Relaxed structures: ZrTiS4

One point defect at a time was put into strained ZrTiS4: Zr vacancy; S interstitial; Zr interstitial. The perfect cell has 24 atoms. Its lattice was held, and the atoms relaxed.

ZrTiS4 (P-3m1), under +1% of biaxial strain in the (0001) plane, relaxed in PBE+D3(BJ) (GPAW):
{"group": "P-3m1", "cell": {"a": 3.543, "c": 11.153}, "sites": [["S", "2d", "1/3", "2/3", 0.3655], ["S", "2d", "1/3", "2/3", 0.8788], ["Ti", "1a", 0, 0, 0], ["Zr", "1b", 0, 0, 0.5]]}

A neutral Zr vacancy in ZrTiS4 (P-3m1), under +1% of biaxial strain in the (0001) plane, 24-atom cell, spin-polarized, relaxed in PBE+D3(BJ) (GPAW):
{"group": "P-3m1", "cell": {"a": 7.085, "c": 11.153}, "sites": [["S", "2d", "1/3", "2/3", 0.3634], ["S", "2d", "1/3", "2/3", 0.8771], ["S", "6i", 0.1652, 0.3304, 0.6308], ["S", "6i", 0.1668, 0.3336, 0.121], ["Ti", "1a", 0, 0, 0], ["Ti", "3e", 0, 0.5, 0], ["Zr", "3f", 0, 0.5, 0.5]]}

A neutral S interstitial in ZrTiS4 (P-3m1), under +1% of biaxial strain in the (0001) plane, 24-atom cell, relaxed in PBE+D3(BJ) (GPAW):
25
Lattice="3.5426 -6.136 0 3.5426 6.136 0 0 0 11.1531" pbc="T T T"
Ti 3.612 -0.446 0.136
S 3.612 3.968 1.098
S 1.806 0.889 1.159
S 5.418 0.889 1.159
S 2.583 -2.139 1.577
S 4.641 -2.138 1.578
S 3.615 -4.027 4.097
S 1.822 -0.895 4.142
S 5.408 -0.895 4.142
S 3.615 2.14 4.058
Zr 1.843 -2.976 5.574
Zr 0.072 0.095 5.649
Zr 3.615 0.097 5.587
Zr 1.844 3.16 5.574
S 3.615 -1.956 7.062
S 1.857 1.133 7.091
S 5.372 1.133 7.091
S 3.615 4.154 7.086
S 3.612 1.696 9.629
S 3.613 -4.139 9.655
S 1.891 -1.163 9.656
S 5.333 -1.163 9.656
Ti 2.002 2.852 10.808
Ti 5.223 2.852 10.807
Ti 0.069 -0.054 10.921

A neutral Zr interstitial in ZrTiS4 (P-3m1), under +1% of biaxial strain in the (0001) plane, 24-atom cell, spin-polarized, relaxed in PBE+D3(BJ) (GPAW):
{"group": "P3m1", "cell": {"a": 7.085, "c": 11.153}, "sites": [["S", "1a", 0, 0, 0.3718], ["S", "1a", 0, 0, 0.8783], ["S", "1b", "1/3", "2/3", 0.1173], ["S", "1b", "1/3", "2/3", 0.6394], ["S", "3d", 0.0029, 0.5014, 0.8676], ["S", "3d", 0.0064, 0.5032, 0.3718], ["S", "3d", 0.3262, 0.1631, 0.1143], ["S", "3d", 0.3313, 0.1657, 0.6459], ["Ti", "1c", "2/3", "1/3", 0.9861], ["Ti", "3d", 0.1734, 0.3468, 0.9879], ["Zr", "1c", "2/3", "1/3", 0.2396], ["Zr", "1c", "2/3", "1/3", 0.5153], ["Zr", "3d", 0.1636, 0.3272, 0.5111]]}
